Relaxed structures: GeSi5N8

Biaxial strain was applied to GeSi5N8 in the (001) plane. Positive strain is tensile. The atoms and the rest of the lattice relaxed, so that the only stress is the imposed one.

GeSi5N8 (I-4), +1% biaxial strain in the (001) plane, relaxed in PBEsol (Quantum ESPRESSO):
{"group": "I-4", "cell": {"a": 6.567, "c": 6.476}, "sites": [["Ge", "2c", 0, 0.5, 0.25], ["N", "8g", 0.0337, 0.2202, 0.8468], ["N", "8g", 0.0348, 0.2722, 0.4114], ["Si", "2a", 0, 0, 0], ["Si", "8g", 0.1221, 0.7502, 0.6269]]}

GeSi5N8 (I-4), +2% biaxial strain in the (001) plane, relaxed in PBEsol (Quantum ESPRESSO):
{"group": "I-4", "cell": {"a": 6.632, "c": 6.405}, "sites": [["Ge", "2c", 0, 0.5, 0.25], ["N", "8g", 0.0347, 0.2202, 0.8475], ["N", "8g", 0.0358, 0.2722, 0.4109], ["Si", "2a", 0, 0, 0], ["Si", "8g", 0.123, 0.7502, 0.6269]]}

GeSi5N8 (I-4), +3% biaxial strain in the (001) plane, relaxed in PBEsol (Quantum ESPRESSO):
{"group": "I-4", "cell": {"a": 6.697, "c": 6.336}, "sites": [["Ge", "2c", 0, 0.5, 0.25], ["N", "8g", 0.0355, 0.2204, 0.8484], ["N", "8g", 0.0367, 0.2721, 0.4103], ["Si", "2a", 0, 0, 0], ["Si", "8g", 0.1238, 0.7503, 0.627]]}

GeSi5N8 (I-4), +3% biaxial strain in the (001) plane, other dimensions held, relaxed in PBEsol (Quantum ESPRESSO):
{"group": "I-4", "cell": {"a": 6.697, "c": 6.549}, "sites": [["Ge", "2c", 0, 0.5, 0.25], ["N", "8g", 0.0356, 0.2184, 0.8451], ["N", "8g", 0.0369, 0.274, 0.4132], ["Si", "2a", 0, 0, 0], ["Si", "8g", 0.1225, 0.7504, 0.6267]]}
